Orthorhombic MgAl2HfO6 from first principles

MgAl2HfO6 was derived from SrAl2HfO6 (Imm2; itself made from LaAlO3 by substitution) by replacing Sr by Pb, then replacing Pb by Mg, then rearranging the Mg and Hf atoms into a pattern of space group Pmma.

Method
We optimised the atoms and lattice with plane-wave PBE in VASP, keeping the symmetry. We then ran the hybrid PBE0@PBE (GPAW) on the result. For comparison we relaxed it with the machine-learned potential MACE-MPA-0.

Computing times, on virtual CPUs of a shared server
Method | k-points | One run
PBE (VASP) | 4×4×3 | not given
PBE0@PBE (GPAW) | 2×2×2 | 2.8 min on 4 CPUs
MACE-MPA-0 | n/a | under 1 s on 1 CPU
One run is the wall time to compute the 20-atom cell from scratch, at fixed geometry with those k-points, plus any analysis of its bands, orbitals and charges, which differs between methods.

A machine-learned potential finds that this structure, once disturbed, distorts and gains at least 82 meV per atom.

Structure
data_MgAl2HfO6
_symmetry_space_group_name_H-M 'Pmma'
_symmetry_Int_Tables_number 51
_cell_length_a 7.497
_cell_length_b 5.174
_cell_length_c 5.004
_cell_angle_alpha 90
_cell_angle_beta 90
_cell_angle_gamma 90
loop_
_atom_site_label
_atom_site_fract_x
_atom_site_fract_y
_atom_site_fract_z
O1 0.072 0.2436 0.7454
O2 0.25 0.5 0.3662
O3 0.25 0 0.1359
Al1 0 0 0
Al2 0 0.5 0.5
Mg1 0.75 0.5 0.0382
Hf1 0.25 0 0.5362

Stability
At 0 K, PBE finds it unstable, with imaginary vibration at the zone centre (down to 172i cm⁻¹).

Properties
Property | Method and value
Band gap (eV) | PBE gives 3.65, PBE0@PBE gives 6.19
Formation energy (eV/atom) | PBE gives −3.002, MACE-MPA-0 gives −3.130
Volume per atom (Å³) | PBE gives 9.71, MACE-MPA-0 gives 9.75
Harmonic-mean electron mass (m_e) | PBE gives 0.821
Harmonic-mean hole mass (m_e) | PBE gives 1.21

In PBE the gap is direct in this ordered cell; the valence edge is mainly O p; the conduction edge is mainly Hf d.